Relaxed structures: Sc3Au2Cu

The amount of Hf in Sc3Au2Cu was varied, by putting it in place of one Sc atom (next to 4 Au and 4 Cu) in cells of 36 and 12 atoms. In each cell the atoms and the lattice relaxed.

Hf substituting for Sc (next to 4 Au and 4 Cu) in Sc3Au2Cu (P-3m1), 5.56% Hf, relaxed in r2SCAN (VASP):
{"group": "P31m", "cell": {"a": 8.181, "c": 11.636}, "sites": [["Au", "1a", 0, 0, 0.3137], ["Au", "2b", "1/3", "2/3", 0.3222], ["Au", "3c", 0, 0.3373, 0.6772], ["Au", "3c", 0, 0.6653, 0.5022], ["Au", "3c", 0, 0.6763, 0.0024], ["Cu", "1a", 0, 0, 0.8393], ["Cu", "2b", "1/3", "2/3", 0.8257], ["Cu", "3c", 0, 0.32, 0.1684], ["Hf", "1a", 0, 0, 0.079], ["Sc", "1a", 0, 0, 0.5868], ["Sc", "2b", "1/3", "2/3", 0.08], ["Sc", "2b", "1/3", "2/3", 0.5847], ["Sc", "3c", 0, 0.3295, 0.4145], ["Sc", "3c", 0, 0.3397, 0.9186], ["Sc", "3c", 0, 0.6615, 0.2475], ["Sc", "3c", 0, 0.6702, 0.7546]]}

Hf substituting for Sc (next to 4 Au and 4 Cu) in Sc3Au2Cu (P-3m1), 5.56% Hf, relaxed in PBEsol (VASP):
{"group": "P31m", "cell": {"a": 8.113, "c": 11.519}, "sites": [["Au", "1a", 0, 0, 0.3155], ["Au", "2b", "1/3", "2/3", 0.3247], ["Au", "3c", 0, 0.3365, 0.6759], ["Au", "3c", 0, 0.6648, 0.5015], ["Au", "3c", 0, 0.6749, 0.0018], ["Cu", "1a", 0, 0, 0.8381], ["Cu", "2b", "1/3", "2/3", 0.8274], ["Cu", "3c", 0, 0.3207, 0.168], ["Hf", "1a", 0, 0, 0.0791], ["Sc", "1a", 0, 0, 0.5864], ["Sc", "2b", "1/3", "2/3", 0.0808], ["Sc", "2b", "1/3", "2/3", 0.5852], ["Sc", "3c", 0, 0.3296, 0.4145], ["Sc", "3c", 0, 0.3394, 0.9183], ["Sc", "3c", 0, 0.6614, 0.2472], ["Sc", "3c", 0, 0.6699, 0.7544]]}

Hf substituting for Sc (next to 4 Au and 4 Cu) in Sc3Au2Cu (P-3m1), 16.7% Hf, relaxed in r2SCAN (VASP):
12
Lattice="4.7184 0 0 -2.3592 4.0862 0 0 0 11.6454" pbc="T T T"
Au 0 0 0.143
Hf 0 2.724 0.895
Cu 2.359 1.362 1.886
Sc 0 0 2.942
Au 0 2.724 3.629
Sc 2.359 1.362 4.825
Au 0 0 5.922
Sc 0 2.724 6.81
Au 2.359 1.362 7.855
Sc 0 0 8.818
Cu 0 2.724 9.662
Sc 2.359 1.362 10.663

Hf substituting for Sc (next to 4 Au and 4 Cu) in Sc3Au2Cu (P-3m1), 16.7% Hf, relaxed in PBEsol (VASP):
12
Lattice="4.6813 0 0 -2.3406 4.0541 0 0 0 11.52" pbc="T T T"
Au 0 0 0.103
Hf 0 2.703 0.903
Cu 2.341 1.351 1.874
Sc 0 0 2.893
Au 0 2.703 3.647
Sc 2.341 1.351 4.775
Au 0 0 5.835
Sc 0 2.703 6.739
Au 2.341 1.351 7.752
Sc 0 0 8.715
Cu 0 2.703 9.577
Sc 2.341 1.351 10.549
